Relaxed structures: In5Bi3

A uniaxial stress strained In5Bi3 along [110]. Positive strain is tensile. The atoms and the rest of the lattice relaxed, so that the only stress is the imposed one.

In5Bi3 (I4/mcm), unstable to distortion according to a learned potential, relaxed in LDA:
{"group": "I4/mcm", "cell": {"a": 8.227, "c": 12.766}, "sites": [["Bi", "4a", 0, 0, 0.25], ["Bi", "8h", 0.1523, 0.3477, 0.5], ["In", "4c", 0, 0, 0], ["In", "16l", 0.1454, 0.3546, 0.1671]]}

In5Bi3 (I4/mcm), -1% uniaxial strain along [110], relaxed in LDA:
{"group": "Fmmm", "cell": {"a": 11.518, "b": 11.689, "c": 12.804}, "sites": [["Bi", "8f", 0.25, 0.25, 0.25], ["Bi", "8g", 0.153, 0, 0], ["Bi", "8h", 0, 0.1515, 0.5], ["In", "8e", 0.25, 0.25, 0], ["In", "16m", 0, 0.1456, 0.1662], ["In", "16n", 0.1452, 0, 0.332]]}

In5Bi3 (I4/mcm), -2% uniaxial strain along [110], relaxed in LDA:
{"group": "Fmmm", "cell": {"a": 11.402, "b": 11.785, "c": 12.814}, "sites": [["Bi", "8f", 0.25, 0.25, 0.25], ["Bi", "8g", 0.1538, 0, 0], ["Bi", "8h", 0, 0.1502, 0.5], ["In", "8e", 0.25, 0.25, 0], ["In", "16m", 0, 0.1463, 0.1646], ["In", "16n", 0.1448, 0, 0.3307]]}

In5Bi3 (I4/mcm), -3% uniaxial strain along [110], relaxed in LDA:
{"group": "Fmmm", "cell": {"a": 11.286, "b": 11.903, "c": 12.823}, "sites": [["Bi", "8f", 0.25, 0.25, 0.25], ["Bi", "8g", 0.1542, 0, 0], ["Bi", "8h", 0, 0.149, 0.5], ["In", "8e", 0.25, 0.25, 0], ["In", "16m", 0, 0.1474, 0.163], ["In", "16n", 0.1443, 0, 0.3293]]}

In5Bi3 (I4/mcm), -3% uniaxial strain along [110], other dimensions held, relaxed in LDA:
{"group": "Fmmm", "cell": {"a": 11.286, "b": 11.635, "c": 12.766}, "sites": [["Bi", "8f", 0.25, 0.25, 0.25], ["Bi", "8g", 0.1543, 0, 0], ["Bi", "8h", 0, 0.15, 0.5], ["In", "8e", 0.25, 0.25, 0], ["In", "16m", 0, 0.1463, 0.165], ["In", "16n", 0.1448, 0, 0.3302]]}
